Relaxed structures: Y3AgZn2

In Y3AgZn2, a fraction x of the Ag atoms was replaced by Au. Every composition used one cell of 12 atoms with 2 of these sites, and the atoms and the lattice relaxed.

Y3AgZn2 (P4/mmm), relaxed in PBEsol (VASP):
{"group": "P4/mmm", "cell": {"a": 3.539, "c": 10.598}, "sites": [["Ag", "1d", 0.5, 0.5, 0.5], ["Y", "1a", 0, 0, 0], ["Y", "2g", 0, 0, 0.3276], ["Zn", "2h", 0.5, 0.5, 0.1616]]}

Y3AgZn2 (P4/mmm), relaxed in LDA (GPAW):
{"group": "P4/mmm", "cell": {"a": 3.492, "c": 10.458}, "sites": [["Ag", "1d", 0.5, 0.5, 0.5], ["Y", "1a", 0, 0, 0], ["Y", "2g", 0, 0, 0.3271], ["Zn", "2h", 0.5, 0.5, 0.1614]]}

Y3AgZn2 (P4/mmm), relaxed in OFR2 (VASP):
{"group": "P4/mmm", "cell": {"a": 3.549, "c": 10.648}, "sites": [["Ag", "1d", 0.5, 0.5, 0.5], ["Y", "1a", 0, 0, 0], ["Y", "2g", 0, 0, 0.3282], ["Zn", "2h", 0.5, 0.5, 0.1624]]}

Y3AgZn2 (P4/mmm), relaxed in r2SCAN+rVV10 (VASP):
{"group": "P4/mmm", "cell": {"a": 3.571, "c": 10.7}, "sites": [["Ag", "1d", 0.5, 0.5, 0.5], ["Y", "1a", 0, 0, 0], ["Y", "2g", 0, 0, 0.3284], ["Zn", "2h", 0.5, 0.5, 0.1617]]}

Y6AgAuZn4 (I4/mmm), relaxed in PBEsol (VASP):
{"group": "I4/mmm", "cell": {"a": 5.0, "c": 21.123}, "sites": [["Ag", "2a", 0, 0, 0], ["Au", "2b", 0, 0, 0.5], ["Y", "4d", 0, 0.5, 0.25], ["Y", "8g", 0, 0.5, 0.0849], ["Zn", "4e", 0, 0, 0.1686], ["Zn", "4e", 0, 0, 0.3302]]}

Y6AgAuZn4 (I4/mmm), relaxed in LDA (GPAW):
{"group": "I4/mmm", "cell": {"a": 4.939, "c": 20.837}, "sites": [["Ag", "2a", 0, 0, 0], ["Au", "2b", 0, 0, 0.5], ["Y", "4d", 0, 0.5, 0.25], ["Y", "8g", 0, 0.5, 0.0853], ["Zn", "4e", 0, 0, 0.1688], ["Zn", "4e", 0, 0, 0.33]]}

Y6AgAuZn4 (I4/mmm), relaxed in OFR2 (VASP):
{"group": "I4/mmm", "cell": {"a": 5.014, "c": 21.206}, "sites": [["Ag", "2a", 0, 0, 0], ["Au", "2b", 0, 0, 0.5], ["Y", "4d", 0, 0.5, 0.25], ["Y", "8g", 0, 0.5, 0.0847], ["Zn", "4e", 0, 0, 0.1681], ["Zn", "4e", 0, 0, 0.3303]]}

Y6AgAuZn4 (I4/mmm), relaxed in r2SCAN+rVV10 (VASP):
{"group": "I4/mmm", "cell": {"a": 5.041, "c": 21.322}, "sites": [["Ag", "2a", 0, 0, 0], ["Au", "2b", 0, 0, 0.5], ["Y", "4d", 0, 0.5, 0.25], ["Y", "8g", 0, 0.5, 0.0845], ["Zn", "4e", 0, 0, 0.1679], ["Zn", "4e", 0, 0, 0.3301]]}

Y3AuZn2 (P4/mmm), relaxed in PBEsol (VASP):
{"group": "P4/mmm", "cell": {"a": 3.537, "c": 10.515}, "sites": [["Au", "1d", 0.5, 0.5, 0.5], ["Y", "1a", 0, 0, 0], ["Y", "2g", 0, 0, 0.3322], ["Zn", "2h", 0.5, 0.5, 0.1614]]}

Y3AuZn2 (P4/mmm), relaxed in LDA (GPAW):
{"group": "P4/mmm", "cell": {"a": 3.496, "c": 10.375}, "sites": [["Au", "1d", 0.5, 0.5, 0.5], ["Y", "1a", 0, 0, 0], ["Y", "2g", 0, 0, 0.3311], ["Zn", "2h", 0.5, 0.5, 0.1607]]}

Y3AuZn2 (P4/mmm), relaxed in OFR2 (VASP):
{"group": "P4/mmm", "cell": {"a": 3.546, "c": 10.561}, "sites": [["Au", "1d", 0.5, 0.5, 0.5], ["Y", "1a", 0, 0, 0], ["Y", "2g", 0, 0, 0.3326], ["Zn", "2h", 0.5, 0.5, 0.1617]]}
